Relaxed structures: W2RuNi2Si4

In W2RuNi2Si4, every Ni atom was replaced by Co, Pd or Pt. Each began in the structure of W2RuNi2Si4, and the atoms and the lattice relaxed within its symmetry.

W2RuNi2Si4 (P3m1), relaxed in PBEsol (our DFT code):
{"group": "P3m1", "cell": {"a": 3.909, "c": 9.917}, "sites": [["Ni", "1b", "1/3", "2/3", 0.3266], ["Ni", "1c", "2/3", "1/3", 0.6714], ["Ru", "1a", 0, 0, 0.0017], ["Si", "1a", 0, 0, 0.2586], ["Si", "1a", 0, 0, 0.7551], ["Si", "1b", "1/3", "2/3", 0.5743], ["Si", "1c", "2/3", "1/3", 0.9065], ["W", "1b", "1/3", "2/3", 0.0864], ["W", "1c", "2/3", "1/3", 0.4194]]}

W2RuNi2Si4 (P3m1), relaxed in LDA (VASP):
{"group": "P3m1", "cell": {"a": 3.885, "c": 9.869}, "sites": [["Ni", "1b", "1/3", "2/3", 0.3267], ["Ni", "1c", "2/3", "1/3", 0.671], ["Ru", "1a", 0, 0, 0.0026], ["Si", "1a", 0, 0, 0.2595], ["Si", "1a", 0, 0, 0.7546], ["Si", "1b", "1/3", "2/3", 0.5741], ["Si", "1c", "2/3", "1/3", 0.9058], ["W", "1b", "1/3", "2/3", 0.0865], ["W", "1c", "2/3", "1/3", 0.4192]]}

W2RuNi2Si4 (P3m1), relaxed in r2SCAN+rVV10 (our DFT code):
{"group": "P3m1", "cell": {"a": 3.91, "c": 9.93}, "sites": [["Ni", "1b", "1/3", "2/3", 0.3265], ["Ni", "1c", "2/3", "1/3", 0.6715], ["Ru", "1a", 0, 0, 0.0017], ["Si", "1a", 0, 0, 0.2589], ["Si", "1a", 0, 0, 0.7557], ["Si", "1b", "1/3", "2/3", 0.5745], ["Si", "1c", "2/3", "1/3", 0.9055], ["W", "1b", "1/3", "2/3", 0.0865], ["W", "1c", "2/3", "1/3", 0.4193]]}

W2RuNi2Si4 (P3m1), relaxed in OFR2 (VASP):
{"group": "P3m1", "cell": {"a": 3.914, "c": 9.932}, "sites": [["Ni", "1b", "1/3", "2/3", 0.3267], ["Ni", "1c", "2/3", "1/3", 0.6714], ["Ru", "1a", 0, 0, 0.0018], ["Si", "1a", 0, 0, 0.259], ["Si", "1a", 0, 0, 0.7557], ["Si", "1b", "1/3", "2/3", 0.5735], ["Si", "1c", "2/3", "1/3", 0.906], ["W", "1b", "1/3", "2/3", 0.0865], ["W", "1c", "2/3", "1/3", 0.4195]]}

W2RuNi2Si4 (P3m1), relaxed in HSE06 (our DFT code):
{"group": "P3m1", "cell": {"a": 3.899, "c": 9.97}, "sites": [["Ni", "1b", "1/3", "2/3", 0.3248], ["Ni", "1c", "2/3", "1/3", 0.6733], ["Ru", "1a", 0, 0, 0.002], ["Si", "1a", 0, 0, 0.2584], ["Si", "1a", 0, 0, 0.7573], ["Si", "1b", "1/3", "2/3", 0.5724], ["Si", "1c", "2/3", "1/3", 0.9063], ["W", "1b", "1/3", "2/3", 0.086], ["W", "1c", "2/3", "1/3", 0.4195]]}

W2RuCo2Si4 (P3m1), relaxed in PBEsol (our DFT code):
{"group": "P3m1", "cell": {"a": 3.931, "c": 9.61}, "sites": [["Co", "1b", "1/3", "2/3", 0.3416], ["Co", "1c", "2/3", "1/3", 0.6598], ["Ru", "1a", 0, 0, 0.9999], ["Si", "1a", 0, 0, 0.2581], ["Si", "1a", 0, 0, 0.7443], ["Si", "1b", "1/3", "2/3", 0.5892], ["Si", "1c", "2/3", "1/3", 0.9035], ["W", "1b", "1/3", "2/3", 0.0858], ["W", "1c", "2/3", "1/3", 0.4179]]}

W2RuCo2Si4 (P3m1), relaxed in LDA (VASP):
{"group": "P3m1", "cell": {"a": 3.906, "c": 9.564}, "sites": [["Co", "1b", "1/3", "2/3", 0.3421], ["Co", "1c", "2/3", "1/3", 0.6592], ["Ru", "1a", 0, 0, 0.0006], ["Si", "1a", 0, 0, 0.259], ["Si", "1a", 0, 0, 0.7437], ["Si", "1b", "1/3", "2/3", 0.5889], ["Si", "1c", "2/3", "1/3", 0.9027], ["W", "1b", "1/3", "2/3", 0.086], ["W", "1c", "2/3", "1/3", 0.4179]]}

W2RuCo2Si4 (P3m1), relaxed in r2SCAN+rVV10 (our DFT code):
{"group": "P3m1", "cell": {"a": 3.932, "c": 9.623}, "sites": [["Co", "1b", "1/3", "2/3", 0.3418], ["Co", "1c", "2/3", "1/3", 0.6595], ["Ru", "1a", 0, 0, 0.9999], ["Si", "1a", 0, 0, 0.2581], ["Si", "1a", 0, 0, 0.7444], ["Si", "1b", "1/3", "2/3", 0.5898], ["Si", "1c", "2/3", "1/3", 0.9025], ["W", "1b", "1/3", "2/3", 0.0858], ["W", "1c", "2/3", "1/3", 0.4183]]}

W2RuCo2Si4 (P3m1), relaxed in OFR2 (VASP):
{"group": "P3m1", "cell": {"a": 3.934, "c": 9.62}, "sites": [["Co", "1b", "1/3", "2/3", 0.3417], ["Co", "1c", "2/3", "1/3", 0.6596], ["Ru", "1a", 0, 0, 0.9998], ["Si", "1a", 0, 0, 0.2583], ["Si", "1a", 0, 0, 0.7443], ["Si", "1b", "1/3", "2/3", 0.5893], ["Si", "1c", "2/3", "1/3", 0.903], ["W", "1b", "1/3", "2/3", 0.0859], ["W", "1c", "2/3", "1/3", 0.4181]]}

W2RuCo2Si4 (P3m1), relaxed in HSE06 (our DFT code):
{"group": "P3m1", "cell": {"a": 3.923, "c": 9.61}, "sites": [["Co", "1b", "1/3", "2/3", 0.342], ["Co", "1c", "2/3", "1/3", 0.6595], ["Ru", "1a", 0, 0, 0.0002], ["Si", "1a", 0, 0, 0.2583], ["Si", "1a", 0, 0, 0.7445], ["Si", "1b", "1/3", "2/3", 0.589], ["Si", "1c", "2/3", "1/3", 0.9028], ["W", "1b", "1/3", "2/3", 0.0849], ["W", "1c", "2/3", "1/3", 0.4188]]}

W2RuPd2Si4 (P3m1), relaxed in PBEsol (our DFT code):
{"group": "P3m1", "cell": {"a": 3.978, "c": 10.62}, "sites": [["Pd", "1b", "1/3", "2/3", 0.3137], ["Pd", "1c", "2/3", "1/3", 0.6847], ["Ru", "1a", 0, 0, 0.0027], ["Si", "1a", 0, 0, 0.2417], ["Si", "1a", 0, 0, 0.7739], ["Si", "1b", "1/3", "2/3", 0.5571], ["Si", "1c", "2/3", "1/3", 0.9186], ["W", "1b", "1/3", "2/3", 0.078], ["W", "1c", "2/3", "1/3", 0.4296]]}

W2RuPd2Si4 (P3m1), relaxed in LDA (VASP):
{"group": "P3m1", "cell": {"a": 3.958, "c": 10.552}, "sites": [["Pd", "1b", "1/3", "2/3", 0.3139], ["Pd", "1c", "2/3", "1/3", 0.6839], ["Ru", "1a", 0, 0, 0.0034], ["Si", "1a", 0, 0, 0.2427], ["Si", "1a", 0, 0, 0.7731], ["Si", "1b", "1/3", "2/3", 0.5577], ["Si", "1c", "2/3", "1/3", 0.9184], ["W", "1b", "1/3", "2/3", 0.0779], ["W", "1c", "2/3", "1/3", 0.429]]}

W2RuPd2Si4 (P3m1), relaxed in r2SCAN+rVV10 (our DFT code):
{"group": "P3m1", "cell": {"a": 3.974, "c": 10.713}, "sites": [["Pd", "1b", "1/3", "2/3", 0.3128], ["Pd", "1c", "2/3", "1/3", 0.6869], ["Ru", "1a", 0, 0, 0.003], ["Si", "1a", 0, 0, 0.24], ["Si", "1a", 0, 0, 0.7767], ["Si", "1b", "1/3", "2/3", 0.5537], ["Si", "1c", "2/3", "1/3", 0.9179], ["W", "1b", "1/3", "2/3", 0.0787], ["W", "1c", "2/3", "1/3", 0.4303]]}

W2RuPd2Si4 (P3m1), relaxed in OFR2 (VASP):
{"group": "P3m1", "cell": {"a": 3.978, "c": 10.694}, "sites": [["Pd", "1b", "1/3", "2/3", 0.3133], ["Pd", "1c", "2/3", "1/3", 0.6862], ["Ru", "1a", 0, 0, 0.0029], ["Si", "1a", 0, 0, 0.2403], ["Si", "1a", 0, 0, 0.7759], ["Si", "1b", "1/3", "2/3", 0.5538], ["Si", "1c", "2/3", "1/3", 0.9183], ["W", "1b", "1/3", "2/3", 0.0787], ["W", "1c", "2/3", "1/3", 0.4306]]}

W2RuPd2Si4 (P3m1), relaxed in HSE06 (our DFT code):
{"group": "P3m1", "cell": {"a": 3.969, "c": 10.713}, "sites": [["Pd", "1b", "1/3", "2/3", 0.3119], ["Pd", "1c", "2/3", "1/3", 0.6878], ["Ru", "1a", 0, 0, 0.0034], ["Si", "1a", 0, 0, 0.2405], ["Si", "1a", 0, 0, 0.7772], ["Si", "1b", "1/3", "2/3", 0.553], ["Si", "1c", "2/3", "1/3", 0.9188], ["W", "1b", "1/3", "2/3", 0.078], ["W", "1c", "2/3", "1/3", 0.4294]]}

W2RuPt2Si4 (P3m1), relaxed in PBEsol (our DFT code):
{"group": "P3m1", "cell": {"a": 3.989, "c": 10.625}, "sites": [["Pt", "1b", "1/3", "2/3", 0.3138], ["Pt", "1c", "2/3", "1/3", 0.6854], ["Ru", "1a", 0, 0, 0.0014], ["Si", "1a", 0, 0, 0.239], ["Si", "1a", 0, 0, 0.7727], ["Si", "1b", "1/3", "2/3", 0.5606], ["Si", "1c", "2/3", "1/3", 0.9195], ["W", "1b", "1/3", "2/3", 0.0763], ["W", "1c", "2/3", "1/3", 0.4314]]}

W2RuPt2Si4 (P3m1), relaxed in LDA (VASP):
{"group": "P3m1", "cell": {"a": 3.971, "c": 10.579}, "sites": [["Pt", "1b", "1/3", "2/3", 0.3139], ["Pt", "1c", "2/3", "1/3", 0.6849], ["Ru", "1a", 0, 0, 0.002], ["Si", "1a", 0, 0, 0.2394], ["Si", "1a", 0, 0, 0.7725], ["Si", "1b", "1/3", "2/3", 0.5605], ["Si", "1c", "2/3", "1/3", 0.9195], ["W", "1b", "1/3", "2/3", 0.0761], ["W", "1c", "2/3", "1/3", 0.4311]]}

W2RuPt2Si4 (P3m1), relaxed in r2SCAN+rVV10 (our DFT code):
{"group": "P3m1", "cell": {"a": 3.983, "c": 10.701}, "sites": [["Pt", "1b", "1/3", "2/3", 0.313], ["Pt", "1c", "2/3", "1/3", 0.6877], ["Ru", "1a", 0, 0, 0.0014], ["Si", "1a", 0, 0, 0.2377], ["Si", "1a", 0, 0, 0.7745], ["Si", "1b", "1/3", "2/3", 0.5581], ["Si", "1c", "2/3", "1/3", 0.9186], ["W", "1b", "1/3", "2/3", 0.0767], ["W", "1c", "2/3", "1/3", 0.4322]]}

W2RuPt2Si4 (P3m1), relaxed in OFR2 (VASP):
{"group": "P3m1", "cell": {"a": 3.987, "c": 10.695}, "sites": [["Pt", "1b", "1/3", "2/3", 0.3133], ["Pt", "1c", "2/3", "1/3", 0.6872], ["Ru", "1a", 0, 0, 0.0014], ["Si", "1a", 0, 0, 0.2378], ["Si", "1a", 0, 0, 0.7741], ["Si", "1b", "1/3", "2/3", 0.5577], ["Si", "1c", "2/3", "1/3", 0.9192], ["W", "1b", "1/3", "2/3", 0.0768], ["W", "1c", "2/3", "1/3", 0.4327]]}

W2RuPt2Si4 (P3m1), relaxed in HSE06 (our DFT code):
{"group": "P3m1", "cell": {"a": 3.977, "c": 10.706}, "sites": [["Pt", "1b", "1/3", "2/3", 0.3119], ["Pt", "1c", "2/3", "1/3", 0.6889], ["Ru", "1a", 0, 0, 0.0016], ["Si", "1a", 0, 0, 0.2378], ["Si", "1a", 0, 0, 0.775], ["Si", "1b", "1/3", "2/3", 0.5575], ["Si", "1c", "2/3", "1/3", 0.9193], ["W", "1b", "1/3", "2/3", 0.0761], ["W", "1c", "2/3", "1/3", 0.4319]]}

W2RuPd2Si4 (P3m1), held on the lattice of W2RuNi2Si4, relaxed in r2SCAN (our DFT code):
{"group": "P3m1", "cell": {"a": 3.919, "c": 9.952}, "sites": [["Pd", "1b", "1/3", "2/3", 0.3184], ["Pd", "1c", "2/3", "1/3", 0.6818], ["Ru", "1a", 0, 0, 0.0004], ["Si", "1a", 0, 0, 0.2472], ["Si", "1a", 0, 0, 0.7654], ["Si", "1b", "1/3", "2/3", 0.5693], ["Si", "1c", "2/3", "1/3", 0.9177], ["W", "1b", "1/3", "2/3", 0.0755], ["W", "1c", "2/3", "1/3", 0.4243]]}

W2RuPd2Si4 (P3m1), held on the lattice of W2RuNi2Si4, relaxed in PBEsol (our DFT code):
{"group": "P3m1", "cell": {"a": 3.91, "c": 9.916}, "sites": [["Pd", "1b", "1/3", "2/3", 0.3188], ["Pd", "1c", "2/3", "1/3", 0.6812], ["Ru", "1a", 0, 0, 0.0002], ["Si", "1a", 0, 0, 0.2473], ["Si", "1a", 0, 0, 0.7642], ["Si", "1b", "1/3", "2/3", 0.5703], ["Si", "1c", "2/3", "1/3", 0.9182], ["W", "1b", "1/3", "2/3", 0.0755], ["W", "1c", "2/3", "1/3", 0.4243]]}

W2RuPd2Si4 (P3m1), held on the lattice of W2RuNi2Si4, relaxed in LDA (VASP):
{"group": "P3m1", "cell": {"a": 3.884, "c": 9.871}, "sites": [["Pd", "1b", "1/3", "2/3", 0.3188], ["Pd", "1c", "2/3", "1/3", 0.6806], ["Ru", "1a", 0, 0, 0.001], ["Si", "1a", 0, 0, 0.2479], ["Si", "1a", 0, 0, 0.7641], ["Si", "1b", "1/3", "2/3", 0.5702], ["Si", "1c", "2/3", "1/3", 0.9176], ["W", "1b", "1/3", "2/3", 0.0756], ["W", "1c", "2/3", "1/3", 0.4241]]}

W2RuPd2Si4 (P3m1), held on the lattice of W2RuNi2Si4, relaxed in r2SCAN+rVV10 (our DFT code):
{"group": "P3m1", "cell": {"a": 3.911, "c": 9.929}, "sites": [["Pd", "1b", "1/3", "2/3", 0.3186], ["Pd", "1c", "2/3", "1/3", 0.6816], ["Ru", "1a", 0, 0, 0.0003], ["Si", "1a", 0, 0, 0.2472], ["Si", "1a", 0, 0, 0.7651], ["Si", "1b", "1/3", "2/3", 0.5698], ["Si", "1c", "2/3", "1/3", 0.9176], ["W", "1b", "1/3", "2/3", 0.0756], ["W", "1c", "2/3", "1/3", 0.4242]]}

W2RuPd2Si4 (P3m1), held on the lattice of W2RuNi2Si4, relaxed in OFR2 (VASP):
{"group": "P3m1", "cell": {"a": 3.914, "c": 9.934}, "sites": [["Pd", "1b", "1/3", "2/3", 0.319], ["Pd", "1c", "2/3", "1/3", 0.6814], ["Ru", "1a", 0, 0, 0.0002], ["Si", "1a", 0, 0, 0.2471], ["Si", "1a", 0, 0, 0.7648], ["Si", "1b", "1/3", "2/3", 0.5695], ["Si", "1c", "2/3", "1/3", 0.9179], ["W", "1b", "1/3", "2/3", 0.0757], ["W", "1c", "2/3", "1/3", 0.4245]]}

W2RuPd2Si4 (P3m1), held on the lattice of W2RuNi2Si4, relaxed in HSE06 (our DFT code):
{"group": "P3m1", "cell": {"a": 3.9, "c": 9.966}, "sites": [["Pd", "1b", "1/3", "2/3", 0.3174], ["Pd", "1c", "2/3", "1/3", 0.6824], ["Ru", "1a", 0, 0, 0.0007], ["Si", "1a", 0, 0, 0.247], ["Si", "1a", 0, 0, 0.7662], ["Si", "1b", "1/3", "2/3", 0.5687], ["Si", "1c", "2/3", "1/3", 0.9174], ["W", "1b", "1/3", "2/3", 0.0756], ["W", "1c", "2/3", "1/3", 0.4246]]}
